Relaxed structures: PdCo2RhO6

The Co and Rh atoms of PdCo2RhO6 were arranged in different patterns on the sites that they share. All patterns used one cell of 20 atoms with 6 of these sites, and the atoms and the lattice relaxed.

PdCo2RhO6 (R3), R3 order with 100% unlike pairs, spin-polarized, relaxed in PBEsol (VASP):
{"group": "R3", "cell": {"a": 4.964, "c": 13.417}, "sites": [["Co", "3a", 0, 0, 0.493], ["Co", "3a", 0, 0, 0.9954], ["O", "9b", 0.016, 0.645, 0.7572], ["O", "9b", 0.0189, 0.3816, 0.2598], ["Pd", "3a", 0, 0, 0.1942], ["Rh", "3a", 0, 0, 0.692]]}

PdCo2RhO6 (R3), R3 order with 75% unlike pairs, spin-polarized, relaxed in PBEsol (VASP):
{"group": "R3", "cell": {"a": 4.973, "c": 13.372}, "sites": [["Co", "3a", 0, 0, 0.493], ["Co", "3a", 0, 0, 0.6905], ["O", "9b", 0.0023, 0.6803, 0.0909], ["O", "9b", 0.0094, 0.2883, 0.5937], ["Pd", "3a", 0, 0, 0.1943], ["Rh", "3a", 0, 0, 0.9941]]}

PdCo2RhO6 (R3), R3 order with 25% unlike pairs, spin-polarized, relaxed in PBEsol (VASP):
{"group": "R3", "cell": {"a": 4.941, "c": 13.548}, "sites": [["Co", "3a", 0, 0, 0.0042], ["Co", "3a", 0, 0, 0.3103], ["O", "9b", 0.0081, 0.6983, 0.9142], ["O", "9b", 0.0451, 0.3594, 0.0679], ["Pd", "3a", 0, 0, 0.8059], ["Rh", "3a", 0, 0, 0.5076]]}
